Relaxed structures: Ca2LaAlO

In Ca2LaAlO, a fraction x of the Al atoms was replaced by In. Every composition used one cell of 10 atoms with 2 of these sites, and the atoms and the lattice relaxed.

Ca2LaAlO (P4/mmm), relaxed in r2SCAN (our DFT code):
{"group": "P4/mmm", "cell": {"a": 4.823, "c": 5.074}, "sites": [["Al", "1c", 0.5, 0.5, 0], ["Ca", "2e", 0, 0.5, 0.5], ["La", "1a", 0, 0, 0], ["O", "1b", 0, 0, 0.5]]}

Ca2LaAlO (P4/mmm), relaxed in PBEsol (our DFT code):
{"group": "P4/mmm", "cell": {"a": 4.779, "c": 5.009}, "sites": [["Al", "1c", 0.5, 0.5, 0], ["Ca", "2e", 0, 0.5, 0.5], ["La", "1a", 0, 0, 0], ["O", "1b", 0, 0, 0.5]]}

Ca2LaAlO (P4/mmm), relaxed in AM05 (VASP):
{"group": "P4/mmm", "cell": {"a": 4.793, "c": 5.011}, "sites": [["Al", "1c", 0.5, 0.5, 0], ["Ca", "2e", 0, 0.5, 0.5], ["La", "1a", 0, 0, 0], ["O", "1b", 0, 0, 0.5]]}

Ca2LaAlO (P4/mmm), relaxed in TM (VASP):
{"group": "P4/mmm", "cell": {"a": 4.814, "c": 5.043}, "sites": [["Al", "1c", 0.5, 0.5, 0], ["Ca", "2e", 0, 0.5, 0.5], ["La", "1a", 0, 0, 0], ["O", "1b", 0, 0, 0.5]]}

Ca2LaAlO (P4/mmm), relaxed in HSE06 (our DFT code):
{"group": "P4/mmm", "cell": {"a": 4.825, "c": 5.083}, "sites": [["Al", "1c", 0.5, 0.5, 0], ["Ca", "2e", 0, 0.5, 0.5], ["La", "1a", 0, 0, 0], ["O", "1b", 0, 0, 0.5]]}

Ca2LaAlO (P4/mmm), relaxed in LDA (CP2K):
{"group": "P4/mmm", "cell": {"a": 4.741, "c": 4.993}, "sites": [["Al", "1c", 0.5, 0.5, 0], ["Ca", "2e", 0, 0.5, 0.5], ["La", "1a", 0, 0, 0], ["O", "1b", 0, 0, 0.5]]}

Ca4La2AlInO2 (I4/mmm), relaxed in PBEsol (our DFT code):
{"group": "I4/mmm", "cell": {"a": 6.805, "c": 10.019}, "sites": [["Al", "2b", 0, 0, 0.5], ["Ca", "8f", 0.25, 0.25, 0.25], ["In", "2a", 0, 0, 0], ["La", "4c", 0, 0.5, 0], ["O", "4d", 0, 0.5, 0.25]]}

Ca4La2AlInO2 (I4/mmm), relaxed in AM05 (VASP):
{"group": "I4/mmm", "cell": {"a": 6.826, "c": 10.024}, "sites": [["Al", "2b", 0, 0, 0.5], ["Ca", "8f", 0.25, 0.25, 0.25], ["In", "2a", 0, 0, 0], ["La", "4c", 0, 0.5, 0], ["O", "4d", 0, 0.5, 0.25]]}

Ca4La2AlInO2 (I4/mmm), relaxed in TM (VASP):
{"group": "I4/mmm", "cell": {"a": 6.853, "c": 10.091}, "sites": [["Al", "2b", 0, 0, 0.5], ["Ca", "8f", 0.25, 0.25, 0.25], ["In", "2a", 0, 0, 0], ["La", "4c", 0, 0.5, 0], ["O", "4d", 0, 0.5, 0.25]]}

Ca4La2AlInO2 (I4/mmm), relaxed in HSE06 (our DFT code):
{"group": "I4/mmm", "cell": {"a": 6.872, "c": 10.17}, "sites": [["Al", "2b", 0, 0, 0.5], ["Ca", "8f", 0.25, 0.25, 0.25], ["In", "2a", 0, 0, 0], ["La", "4c", 0, 0.5, 0], ["O", "4d", 0, 0.5, 0.25]]}

Ca4La2AlInO2 (I4/mmm), relaxed in LDA (CP2K):
{"group": "I4/mmm", "cell": {"a": 6.74, "c": 9.973}, "sites": [["Al", "2b", 0, 0, 0.5], ["Ca", "8f", 0.25, 0.25, 0.25], ["In", "2a", 0, 0, 0], ["La", "4c", 0, 0.5, 0], ["O", "4d", 0, 0.5, 0.25]]}

Ca2LaInO (P4/mmm), relaxed in r2SCAN (our DFT code):
{"group": "P4/mmm", "cell": {"a": 4.888, "c": 5.078}, "sites": [["Ca", "2e", 0, 0.5, 0.5], ["In", "1c", 0.5, 0.5, 0], ["La", "1a", 0, 0, 0], ["O", "1b", 0, 0, 0.5]]}

Ca2LaInO (P4/mmm), relaxed in PBEsol (our DFT code):
{"group": "P4/mmm", "cell": {"a": 4.842, "c": 5.011}, "sites": [["Ca", "2e", 0, 0.5, 0.5], ["In", "1c", 0.5, 0.5, 0], ["La", "1a", 0, 0, 0], ["O", "1b", 0, 0, 0.5]]}

Ca2LaInO (P4/mmm), relaxed in AM05 (VASP):
{"group": "P4/mmm", "cell": {"a": 4.858, "c": 5.014}, "sites": [["Ca", "2e", 0, 0.5, 0.5], ["In", "1c", 0.5, 0.5, 0], ["La", "1a", 0, 0, 0], ["O", "1b", 0, 0, 0.5]]}

Ca2LaInO (P4/mmm), relaxed in HSE06 (our DFT code):
{"group": "P4/mmm", "cell": {"a": 4.893, "c": 5.087}, "sites": [["Ca", "2e", 0, 0.5, 0.5], ["In", "1c", 0.5, 0.5, 0], ["La", "1a", 0, 0, 0], ["O", "1b", 0, 0, 0.5]]}

Ca2LaInO (P4/mmm), relaxed in LDA (CP2K):
{"group": "P4/mmm", "cell": {"a": 4.79, "c": 4.984}, "sites": [["Ca", "2e", 0, 0.5, 0.5], ["In", "1c", 0.5, 0.5, 0], ["La", "1a", 0, 0, 0], ["O", "1b", 0, 0, 0.5]]}
